Relaxed structures: Hf2TiVN4

The amount of Zr in Hf2TiVN4 was varied, by putting it in place of one Hf atom in cells of 32 and 16 atoms. In each cell the atoms and the lattice relaxed.

Hf2TiVN4 (Cmmm), spin-polarized, relaxed in PBEsol (VASP):
{"group": "Cmmm", "cell": {"a": 6.152, "b": 8.695, "c": 3.085}, "sites": [["Hf", "4f", 0.25, 0.25, 0.5], ["N", "4h", 0.2494, 0.5, 0.5], ["N", "4i", 0, 0.2511, 0], ["Ti", "2b", 0, 0.5, 0], ["V", "2a", 0, 0, 0]]}

Hf2TiVN4 (Cmmm), spin-polarized, relaxed in r2SCAN+rVV10 (VASP) (doubtful):
{"group": "Cmmm", "cell": {"a": 6.197, "b": 8.746, "c": 3.133}, "sites": [["Hf", "4f", 0.25, 0.25, 0.5], ["N", "4h", 0.2457, 0.5, 0.5], ["N", "4i", 0, 0.2513, 0], ["Ti", "2b", 0, 0.5, 0], ["V", "2a", 0, 0, 0]]}

Zr substituting for Hf in Hf2TiVN4 (Cmmm), 12.5% Zr, spin-polarized, relaxed in PBEsol (VASP):
{"group": "C2/m", "cell": {"a": 12.331, "b": 6.17, "c": 10.665, "beta": 125.3}, "sites": [["Hf", "2b", 0, 0.5, 0], ["Hf", "2c", 0, 0, 0.5], ["Hf", "2d", 0, 0.5, 0.5], ["Hf", "4i", 0.2489, 0, 0.9996], ["Hf", "4i", 0.2493, 0.5, 0.4989], ["N", "4i", 0.1252, 0.5, 0.75], ["N", "4i", 0.1252, 0.5, 0.2496], ["N", "4i", 0.1255, 0, 0.7498], ["N", "4i", 0.1267, 0, 0.2527], ["N", "8j", 0.1255, 0.2499, 0.501], ["N", "8j", 0.1268, 0.2531, 0.0012], ["Ti", "8j", 0.2491, 0.2488, 0.2496], ["V", "8j", 0.0006, 0.249, 0.2496], ["Zr", "2a", 0, 0, 0]]}

Zr substituting for Hf in Hf2TiVN4 (Cmmm), 25% Zr, spin-polarized, relaxed in PBEsol (VASP) (doubtful):
16
Lattice="6.1642 0.0027 0 -3.084 -4.3557 -3.0927 3.084 4.3557 -3.0927" pbc="T T T"
N 1.547 0.018 -4.639
N 4.618 0.002 -4.639
N -0.014 -2.189 -3.079
N 3.095 -2.164 -3.079
V 0 0 -3.093
Ti 3.082 0.001 -3.093
N 3.07 2.167 -3.106
N 6.179 2.192 -3.106
Hf -1.542 -2.178 -1.546
Hf 1.54 -2.176 -1.546
N 1.546 0.001 -1.546
N 4.617 -0.015 -1.546
Hf 1.542 2.178 -1.546
Zr 4.624 2.179 -1.546
V 0 0 0
Ti 3.082 0.001 0

Zr substituting for Hf in Hf2TiVN4 (Cmmm), 25% Zr, spin-polarized, relaxed in r2SCAN+rVV10 (VASP) (doubtful):
16
Lattice="6.212 0.0022 0 -3.1076 -4.3838 -3.1416 3.1076 4.3838 -3.1416" pbc="T T T"
N 1.584 0.019 -4.712
N 4.631 0.002 -4.712
N 3.092 2.178 -3.158
N 6.228 2.208 -3.158
N -0.016 -2.206 -3.125
N 3.12 -2.175 -3.125
V 0 0 -3.142
Ti 3.106 0.001 -3.142
Hf -1.554 -2.192 -1.571
Hf 1.552 -2.191 -1.571
N 1.581 0.001 -1.571
N 4.628 -0.017 -1.571
Hf 1.554 2.192 -1.571
Zr 4.66 2.193 -1.571
V 0 0 0
Ti 3.106 0.001 0
